Relaxed structures: CaTiF6

A uniaxial stress strained CaTiF6 along [110]. Positive strain is tensile. The atoms and the rest of the lattice relaxed, so that the only stress is the imposed one.

CaTiF6 (Fm-3m), relaxed in r2SCAN+D3(BJ)-ATM (our DFT code):
{"group": "Fm-3m", "cell": {"a": 8.225}, "sites": [["Ca", "4a", 0, 0, 0], ["F", "24e", 0, 0, 0.2729], ["Ti", "4b", 0, 0, 0.5]]}

CaTiF6 (Fm-3m), -1% uniaxial strain along [110], relaxed in r2SCAN (our DFT code):
{"group": "Immm", "cell": {"a": 5.769, "b": 5.874, "c": 8.242}, "sites": [["Ca", "2a", 0, 0, 0], ["F", "4i", 0, 0, 0.2731], ["F", "8n", 0.2285, 0.2256, 0.5], ["Ti", "2c", 0, 0, 0.5]]}

CaTiF6 (Fm-3m), -1% uniaxial strain along [110], relaxed in PBEsol (our DFT code):
{"group": "Immm", "cell": {"a": 5.759, "b": 5.863, "c": 8.227}, "sites": [["Ca", "2a", 0, 0, 0], ["F", "4i", 0, 0, 0.2728], ["F", "8n", 0.2288, 0.2259, 0.5], ["Ti", "2c", 0, 0, 0.5]]}

CaTiF6 (Fm-3m), -1% uniaxial strain along [110], relaxed in LDA (VASP):
{"group": "Immm", "cell": {"a": 5.683, "b": 5.79, "c": 8.12}, "sites": [["Ca", "2a", 0, 0, 0], ["F", "4i", 0, 0, 0.2715], ["F", "8n", 0.2302, 0.2271, 0.5], ["Ti", "2c", 0, 0, 0.5]]}

CaTiF6 (Fm-3m), +1% uniaxial strain along [110], relaxed in r2SCAN (our DFT code):
{"group": "Immm", "cell": {"a": 5.78, "b": 5.886, "c": 8.24}, "sites": [["Ca", "2a", 0, 0, 0], ["F", "4i", 0, 0, 0.2731], ["F", "8n", 0.2283, 0.2253, 0.5], ["Ti", "2c", 0, 0, 0.5]]}

CaTiF6 (Fm-3m), +1% uniaxial strain along [110], relaxed in PBEsol (our DFT code):
{"group": "Immm", "cell": {"a": 5.77, "b": 5.875, "c": 8.225}, "sites": [["Ca", "2a", 0, 0, 0], ["F", "4i", 0, 0, 0.2728], ["F", "8n", 0.2285, 0.2256, 0.5], ["Ti", "2c", 0, 0, 0.5]]}

CaTiF6 (Fm-3m), +1% uniaxial strain along [110], relaxed in LDA (VASP):
{"group": "Immm", "cell": {"a": 5.692, "b": 5.798, "c": 8.118}, "sites": [["Ca", "2a", 0, 0, 0], ["F", "4i", 0, 0, 0.2714], ["F", "8n", 0.23, 0.2269, 0.5], ["Ti", "2c", 0, 0, 0.5]]}

CaTiF6 (Fm-3m), +2% uniaxial strain along [110], relaxed in r2SCAN (our DFT code):
{"group": "Immm", "cell": {"a": 5.733, "b": 5.944, "c": 8.239}, "sites": [["Ca", "2a", 0, 0, 0], ["F", "4i", 0, 0, 0.273], ["F", "8n", 0.2296, 0.2238, 0.5], ["Ti", "2c", 0, 0, 0.5]]}

CaTiF6 (Fm-3m), +2% uniaxial strain along [110], relaxed in PBEsol (our DFT code):
{"group": "Immm", "cell": {"a": 5.724, "b": 5.933, "c": 8.223}, "sites": [["Ca", "2a", 0, 0, 0], ["F", "4i", 0, 0, 0.2727], ["F", "8n", 0.2298, 0.2241, 0.5], ["Ti", "2c", 0, 0, 0.5]]}

CaTiF6 (Fm-3m), +2% uniaxial strain along [110], relaxed in LDA (VASP):
{"group": "Immm", "cell": {"a": 5.643, "b": 5.856, "c": 8.117}, "sites": [["Ca", "2a", 0, 0, 0], ["F", "4i", 0, 0, 0.2714], ["F", "8n", 0.2315, 0.2253, 0.5], ["Ti", "2c", 0, 0, 0.5]]}

CaTiF6 (Fm-3m), +2% uniaxial strain along [110], relaxed in r2SCAN+D3(BJ)-ATM (our DFT code):
{"group": "Immm", "cell": {"a": 5.721, "b": 5.932, "c": 8.222}, "sites": [["Ca", "2a", 0, 0, 0], ["F", "4i", 0, 0, 0.2728], ["F", "8n", 0.2299, 0.224, 0.5], ["Ti", "2c", 0, 0, 0.5]]}

CaTiF6 (Fm-3m), +2% uniaxial strain along [110], other dimensions held, relaxed in r2SCAN (our DFT code):
{"group": "Immm", "cell": {"a": 5.828, "b": 5.944, "c": 8.241}, "sites": [["Ca", "2a", 0, 0, 0], ["F", "4i", 0, 0, 0.2729], ["F", "8n", 0.2271, 0.2239, 0.5], ["Ti", "2c", 0, 0, 0.5]]}

CaTiF6 (Fm-3m), +2% uniaxial strain along [110], other dimensions held, relaxed in PBEsol (our DFT code):
{"group": "Immm", "cell": {"a": 5.817, "b": 5.933, "c": 8.226}, "sites": [["Ca", "2a", 0, 0, 0], ["F", "4i", 0, 0, 0.2726], ["F", "8n", 0.2274, 0.2242, 0.5], ["Ti", "2c", 0, 0, 0.5]]}

CaTiF6 (Fm-3m), +2% uniaxial strain along [110], other dimensions held, relaxed in LDA (VASP):
{"group": "Immm", "cell": {"a": 5.741, "b": 5.856, "c": 8.119}, "sites": [["Ca", "2a", 0, 0, 0], ["F", "4i", 0, 0, 0.2713], ["F", "8n", 0.2289, 0.2256, 0.5], ["Ti", "2c", 0, 0, 0.5]]}
